Computed properties of Mg4ZnAl (I422)

This crystal was modelled from Mg4PdAl (I422) by replacing Pd by Zn.

r2SCAN: meta-GGA DFT (our DFT code), gave the structure
HSE06: hybrid DFT (our DFT code), relaxed for itself

Computing times, on virtual CPUs of a shared AMD EPYC server
Method | k-points | One run
r2SCAN (our DFT code) | 9×9×9 | 60 s on 1 CPU
SCAN (VASP) | 9×9×9 | not given
HSE06 (our DFT code) | 7×7×7 | 63 s on 4 CPUs
One run is the wall time to compute the 6-atom cell from scratch, at fixed geometry with those k-points, plus any analysis of its bands, orbitals and charges, which differs between methods.

The plasma energy is the unscreened one, from the bands' slopes on the Fermi surface, which was sampled on a fine grid of its own, and not on the k-mesh. It is not the plasmon's energy, which is shifted by transitions between bands. Among metals that have been measured, Drude fits to optical data mostly come within 10% of such values for simple and noble metals. They are up to about 40% lower for transition metals and their compounds, and lower still for strongly correlated ones. The mean over directions is a root mean square. The resistivity is only the part that phonons cause in a perfect, ordered crystal, by the Boltzmann equation with harmonic phonons and no thermal expansion. In tests, half of 74 compounds measured 1.1 to 2 times r2SCAN's value, or 1.2 to 2.1 times PBEsol's, in part from their defects. A quarter measured more, carbides often several times as much, and a few about a third less than was computed. The mean over directions is the inverse of the mean conductivity, and is near a polycrystal's value. HSE06 tends to make a metal's bands too wide and its moments too large, so a GGA is often nearer to measurement.

data_Mg4ZnAl
_symmetry_space_group_name_H-M 'I422'
_symmetry_Int_Tables_number 97
_cell_length_a 6.863
_cell_length_b 6.863
_cell_length_c 5.156
_cell_angle_alpha 90
_cell_angle_beta 90
_cell_angle_gamma 90
loop_
_atom_site_label
_atom_site_fract_x
_atom_site_fract_y
_atom_site_fract_z
Mg1 0.1563 0.3437 0.25
Al1 0 0 0.5
Zn1 0 0 0

Property | r2SCAN | HSE06
Formation energy (eV/atom) | −0.023 | −0.021
Volume per atom (Å³) | 20.24 | 20.70
Resistivity from phonons at 300 K (mean over directions), in μΩ cm | 8.16 | n/a
Drude plasma energy (mean over directions), in eV | 6.67 | n/a

It has no band gap in r2SCAN. It has none in HSE06 either.

At 0 K, r2SCAN finds no imaginary vibration in a supercell of 48 atoms.